Relaxed structures: CoNiCu

One point defect at a time was put into CoNiCu: Cu-on-Co antisite; Co-on-Cu antisite. The perfect cell has 27 atoms. Its lattice was held, and the atoms relaxed.

CoNiCu (P3m1), spin-polarized, relaxed in LDA (VASP):
{"group": "P3m1", "cell": {"a": 2.435, "c": 6.026}, "sites": [["Co", "1a", 0, 0, 0.6728], ["Cu", "1b", "1/3", "2/3", 0.333], ["Ni", "1c", "2/3", "1/3", 0.9942]]}

A neutral Cu-on-Co antisite in CoNiCu (P3m1), 27-atom cell, spin-polarized, relaxed in LDA (VASP):
{"group": "R3m", "cell": {"a": 7.304, "c": 18.079}, "sites": [["Co", "3a", 0, 0, 0.5537], ["Co", "3a", 0, 0, 0.8865], ["Co", "18c", 0.0001, 0.3374, 0.2199], ["Cu", "3a", 0, 0, 0.223], ["Cu", "9b", 0.1102, 0.5551, 0.0002], ["Cu", "9b", 0.111, 0.5555, 0.3337], ["Cu", "9b", 0.111, 0.5555, 0.6666], ["Ni", "9b", 0.2216, 0.1108, 0.7794], ["Ni", "9b", 0.222, 0.4441, 0.1129], ["Ni", "9b", 0.2222, 0.4443, 0.7796]]}

A neutral Co-on-Cu antisite in CoNiCu (P3m1), 27-atom cell, spin-polarized, relaxed in LDA (VASP):
{"group": "R3m", "cell": {"a": 7.304, "c": 18.079}, "sites": [["Co", "3a", 0, 0, 0.4417], ["Co", "9b", 0.2212, 0.1106, 0.6641], ["Co", "9b", 0.2218, 0.1109, 0.3333], ["Co", "9b", 0.222, 0.4441, 0.6644], ["Cu", "3a", 0, 0, 0.1113], ["Cu", "3a", 0, 0, 0.7781], ["Cu", "18c", 0.0001, 0.3335, 0.778], ["Ni", "9b", 0.1101, 0.2203, 0.5559], ["Ni", "9b", 0.1106, 0.2212, 0.2248], ["Ni", "9b", 0.1107, 0.5554, 0.5577]]}
